Orthorhombic Ta3Mo5N8 from first principles

This crystal was derived from Nb3Mo5N8 (Pmm2; itself made from MoN by substitution) by replacing Nb by Ta.

Method
PBE: plane-wave DFT (VASP), gave the structure
PET-OMat-S: machine-learned potential, relaxed for itself

Computing times, on virtual CPUs of a shared server
Method | k-points | One run
PBE (VASP) | 11×3×6 | 3.9 min on 2 CPUs
r2SCAN (VASP) | 11×3×6 | 2.7 min on 8 CPUs
PET-OMat-S | n/a | under 1 s on 1 CPU
One run is the wall time to compute the 16-atom cell from scratch, at fixed geometry with those k-points, plus any analysis of its bands, orbitals and charges, which differs between methods.

The density of states is a broadened average over interpolated bands, and can be 20% or more from the value at the Fermi level itself.

Structure
data_Ta3Mo5N8
_symmetry_space_group_name_H-M 'Pmm2'
_symmetry_Int_Tables_number 25
_cell_length_a 2.893
_cell_length_b 11.547
_cell_length_c 4.987
_cell_angle_alpha 90
_cell_angle_beta 90
_cell_angle_gamma 90
loop_
_atom_site_label
_atom_site_fract_x
_atom_site_fract_y
_atom_site_fract_z
N1 0 0.1192 0.6665
N2 0.5 0.3793 0.8325
N3 0.5 0.1194 0.1672
N4 0 0.3783 0.3349
Ta1 0.5 0.5 0.4995
Ta2 0.5 0.2485 0.5019
Mo1 0 0 0.002
Mo2 0 0.5 0.9991
Mo3 0 0.25 0.9968
Mo4 0.5 0 0.4998

Properties
Method | Formation energy (eV/atom) | Volume per atom (Å³) | Bulk modulus (GPa) | Density of states within 0.4 eV of E_F (states/eV per atom)
PBE | −0.654 | 10.41 | n/a | 0.33
PET-OMat-S | −0.717 | 10.39 | 352 | n/a

It has no band gap in PBE, and the states at the Fermi level are mainly Mo d and Ta d.

Stability
At 0 K, PET-OMat-S finds no imaginary vibration in a supercell of 64 atoms.